Computed properties of Hf3VSe7Te (P3m1)

Hf3VSe7Te was modelled from Hf3ZrSe7Te (P3m1; itself made from HfSe2 by substitution) by replacing Zr by Sn, then replacing Sn by V.

rev-vdW-DF2: plane-wave DFT (VASP), gave the structure

Computing times, on virtual CPUs of a shared Intel Xeon server
Method | k-points | One run
rev-vdW-DF2 (VASP) | 10×10×1 | not given
TM (VASP) | 10×10×1 | not given
PBEsol+DMFT (w2dynamics) | 10×10×2 | 14 min on 8 CPUs
One run is the wall time to compute the 12-atom cell from scratch, at fixed geometry with those k-points, plus any analysis of its bands, orbitals and charges, which differs between methods. DMFT's k-points and times are for primitive cells, which can have fewer atoms, and one run covers its bands and all the iterations of its loop.

The density of states is a broadened average over interpolated bands, and can be 20% or more from the value at the Fermi level itself. The spins were started parallel, and another order may lie lower.

The crystal is trigonal (P3m1). Its primitive cell in extended XYZ format, in Å:
12
Lattice="-1.8461 -3.1975 0 3.6922 0 0 0 0 24.7615" pbc="T T T"
Se 0 -2.132 4.629
Se 0 -2.132 10.827
Se 1.846 -1.066 7.833
Se 0 -2.132 17.022
Se 1.846 -1.066 14.028
Se 0 -2.132 23.154
Se 1.846 -1.066 20.223
V 0 0 24.476
Te 1.846 -1.066 1.476
Hf 0 0 6.234
Hf 0 0 12.428
Hf 0 0 18.62

Formation energy (eV/atom): rev-vdW-DF2 gives −1.124
Spin moment per atom (μB): rev-vdW-DF2 gives 0.09
Volume per atom (Å³): rev-vdW-DF2 gives 24.36
Density of states within 0.4 eV of E_F (states/eV per atom): rev-vdW-DF2 gives 0.32

It has no band gap in rev-vdW-DF2, and the states at the Fermi level are mainly V d. The hybrid HSE06 in the program VASP has no result, as it failed a test of convergence. Dynamical mean-field theory (PBEsol+DMFT in w2dynamics; U = 4.9 eV and J = 0.64 eV on V d; a static U of 3 eV on Se p and 2 eV on Te p) describes the paramagnet at 600 K. Such results depend on U and J, and some true Mott insulators stay metals. The paramagnet is a metal whose quasiparticles are damped, so its mass enhancement is rough. It has a mass enhancement of 2.2 and unscreened d moments of up to 1.2 μB.